Y4SbP3 (Pm-3m)

Y4SbP3 was modelled from YSb (Fm-3m) by replacing 75% of the Sb by P in an ordered pattern.

Method
We optimised the atoms and lattice with plane-wave PBEsol in VASP, keeping the symmetry. For comparison we relaxed it with the machine-learned potential PET-OMAD-S.

Computing times, on virtual CPUs of a shared Intel Xeon server
Method | k-points | One run
PBEsol (VASP) | 7×7×7 | 69 s on 1 CPU
r2SCAN+rVV10 (VASP) | 7×7×7 | 5.1 min on 1 CPU
HSE06 (VASP) | 4×4×4 | 6.9 min on 12 CPUs
PET-OMAD-S | n/a | under 1 s on 1 CPU
One run is the wall time to compute the 8-atom cell from scratch, at fixed geometry with those k-points, plus any analysis of its bands, orbitals and charges, which differs between methods.

The formation energy's elemental references include orthorhombic P. The thermal expansion is from quasi-harmonic theory to first order, for the perfect crystal. Against 85 measured crystals, PBEsol's mean coefficient was typically 8% off in insulators and 12% in metals, mostly too low, and one time in ten a quarter off or more. The phonons were computed in supercells, with k-meshes of their own. The learned potential's expansion is only a rough guide: typically 10% off PBEsol's, and at times a third or more. The heat capacity is that of harmonic phonons and any free electrons at the static lattice, with the work of expansion. Against 97 measured crystals, PBEsol's heat capacity was typically 1.5% off, and one time in ten 5% or more.

Properties
Property | PBEsol | PET-OMAD-S
Formation energy (eV/atom) | −1.468 | −1.480
Volume per atom (Å³) | 23.73 | 23.79
Mean linear thermal expansion coefficient at 300 K (10⁻⁶/K) | 10.1 | 8.4
Heat capacity at constant pressure at 300 K (J/(K·mol of atoms)) | 23.6 | 23.6

It has no band gap in PBEsol.

Stability
At 0 K, PBEsol finds no imaginary vibration at the zone centre. Its PBEsol energy of mixing from YSb and YP in the Fm-3m structure is +92 meV/atom.

Structure
The crystal is cubic (Pm-3m). Its primitive cell in extended XYZ format, in Å:
8
Lattice="-5.7475 0 0 0 0 -5.7475 0 -5.7475 0" pbc="T T T"
Y -2.874 -2.874 -2.874
Y -2.874 0 0
Y 0 0 -2.874
Y 0 -2.874 0
P 0 0 0
P 0 -2.874 -2.874
P -2.874 -2.874 0
Sb -2.874 0 -2.874